Relaxed structures: BaCu3Ga4

The amount of Co in BaCu3Ga4 was varied, by putting it in place of one Cu atom (8-fold site) in cells of 32 and 16 atoms. In each cell the atoms and the lattice relaxed.

BaCu3Ga4 (P4/mmm), relaxed in RPBE (SIESTA):
{"group": "P4/mmm", "cell": {"a": 4.409, "c": 8.36}, "sites": [["Ba", "1b", 0, 0, 0.5], ["Cu", "1a", 0, 0, 0], ["Cu", "2h", 0.5, 0.5, 0.3387], ["Ga", "4i", 0, 0.5, 0.1672]]}

Co substituting for Cu (8-fold site) in BaCu3Ga4 (P4/mmm), 8.33% Co, relaxed in PBE (GPAW):
{"group": "I4/mmm", "cell": {"a": 8.613, "c": 16.589}, "sites": [["Ba", "4d", 0, 0.5, 0.25], ["Ba", "4e", 0, 0, 0.2504], ["Co", "2a", 0, 0, 0], ["Cu", "2b", 0, 0, 0.5], ["Cu", "4c", 0, 0.5, 0], ["Cu", "16m", 0.2498, 0.2498, 0.3316], ["Ga", "16n", 0, 0.2417, 0.0819], ["Ga", "16n", 0, 0.2514, 0.4169]]}

Co substituting for Cu (8-fold site) in BaCu3Ga4 (P4/mmm), 8.33% Co, relaxed in RPBE (SIESTA):
{"group": "I4/mmm", "cell": {"a": 8.768, "c": 16.748}, "sites": [["Ba", "4d", 0, 0.5, 0.25], ["Ba", "4e", 0, 0, 0.251], ["Co", "2a", 0, 0, 0], ["Cu", "2b", 0, 0, 0.5], ["Cu", "4c", 0, 0.5, 0], ["Cu", "16m", 0.2497, 0.2497, 0.3305], ["Ga", "16n", 0, 0.2408, 0.0819], ["Ga", "16n", 0, 0.2517, 0.4169]]}

Co substituting for Cu (8-fold site) in BaCu3Ga4 (P4/mmm), 16.7% Co, relaxed in PBE (GPAW):
{"group": "I4/mmm", "cell": {"a": 6.066, "c": 16.612}, "sites": [["Ba", "4e", 0, 0, 0.2544], ["Co", "2a", 0, 0, 0], ["Cu", "2b", 0, 0, 0.5], ["Cu", "8g", 0, 0.5, 0.1683], ["Ga", "16m", 0.2416, 0.2416, 0.0819]]}

Co substituting for Cu (8-fold site) in BaCu3Ga4 (P4/mmm), 16.7% Co, relaxed in RPBE (SIESTA):
{"group": "I4/mmm", "cell": {"a": 6.181, "c": 16.714}, "sites": [["Ba", "4e", 0, 0, 0.2552], ["Co", "2a", 0, 0, 0], ["Cu", "2b", 0, 0, 0.5], ["Cu", "8g", 0, 0.5, 0.1694], ["Ga", "16m", 0.2403, 0.2403, 0.0819]]}
